Relaxed structures: ZrCoZn5

Biaxial strain was applied to ZrCoZn5 in the (001) plane. Positive strain is tensile. Indices refer to the conventional cell of the ordered crystal (P4/mmm). The atoms and the rest of the lattice relaxed, so that the only stress is the imposed one.

ZrCoZn5 (P4/mmm), unstable to distortion according to a learned potential, relaxed in PBEsol (VASP):
{"group": "P4/mmm", "cell": {"a": 4.137, "c": 6.264}, "sites": [["Co", "1b", 0, 0, 0.5], ["Zn", "1c", 0.5, 0.5, 0], ["Zn", "4i", 0, 0.5, 0.2986], ["Zr", "1a", 0, 0, 0]]}

ZrCoZn5 (P4/mmm), -0.8% biaxial strain in the (001) plane, relaxed in r2SCAN (VASP):
{"group": "P4/mmm", "cell": {"a": 4.149, "c": 6.314}, "sites": [["Co", "1b", 0, 0, 0.5], ["Zn", "1c", 0.5, 0.5, 0], ["Zn", "4i", 0, 0.5, 0.2997], ["Zr", "1a", 0, 0, 0]]}

ZrCoZn5 (P4/mmm), -0.8% biaxial strain in the (001) plane, relaxed in PBEsol (VASP):
{"group": "P4/mmm", "cell": {"a": 4.103, "c": 6.339}, "sites": [["Co", "1b", 0, 0, 0.5], ["Zn", "1c", 0.5, 0.5, 0], ["Zn", "4i", 0, 0.5, 0.2992], ["Zr", "1a", 0, 0, 0]]}

ZrCoZn5 (P4/mmm), -1.6% biaxial strain in the (001) plane, relaxed in r2SCAN (VASP):
{"group": "P4/mmm", "cell": {"a": 4.115, "c": 6.39}, "sites": [["Co", "1b", 0, 0, 0.5], ["Zn", "1c", 0.5, 0.5, 0], ["Zn", "4i", 0, 0.5, 0.3004], ["Zr", "1a", 0, 0, 0]]}

ZrCoZn5 (P4/mmm), -1.6% biaxial strain in the (001) plane, relaxed in PBEsol (VASP):
{"group": "P4/mmm", "cell": {"a": 4.07, "c": 6.414}, "sites": [["Co", "1b", 0, 0, 0.5], ["Zn", "1c", 0.5, 0.5, 0], ["Zn", "4i", 0, 0.5, 0.2996], ["Zr", "1a", 0, 0, 0]]}

ZrCoZn5 (P4/mmm), -2.4% biaxial strain in the (001) plane, relaxed in r2SCAN (VASP):
{"group": "P4/mmm", "cell": {"a": 4.082, "c": 6.465}, "sites": [["Co", "1b", 0, 0, 0.5], ["Zn", "1c", 0.5, 0.5, 0], ["Zn", "4i", 0, 0.5, 0.3008], ["Zr", "1a", 0, 0, 0]]}

ZrCoZn5 (P4/mmm), -2.4% biaxial strain in the (001) plane, relaxed in PBEsol (VASP):
{"group": "P4/mmm", "cell": {"a": 4.037, "c": 6.49}, "sites": [["Co", "1b", 0, 0, 0.5], ["Zn", "1c", 0.5, 0.5, 0], ["Zn", "4i", 0, 0.5, 0.2999], ["Zr", "1a", 0, 0, 0]]}

ZrCoZn5 (P4/mmm), -2.4% biaxial strain in the (001) plane, other dimensions held, relaxed in r2SCAN (VASP):
{"group": "P4/mmm", "cell": {"a": 4.082, "c": 6.235}, "sites": [["Co", "1b", 0, 0, 0.5], ["Zn", "1c", 0.5, 0.5, 0], ["Zn", "4i", 0, 0.5, 0.2987], ["Zr", "1a", 0, 0, 0]]}

ZrCoZn5 (P4/mmm), -2.4% biaxial strain in the (001) plane, other dimensions held, relaxed in PBEsol (VASP):
{"group": "P4/mmm", "cell": {"a": 4.037, "c": 6.264}, "sites": [["Co", "1b", 0, 0, 0.5], ["Zn", "1c", 0.5, 0.5, 0], ["Zn", "4i", 0, 0.5, 0.2985], ["Zr", "1a", 0, 0, 0]]}
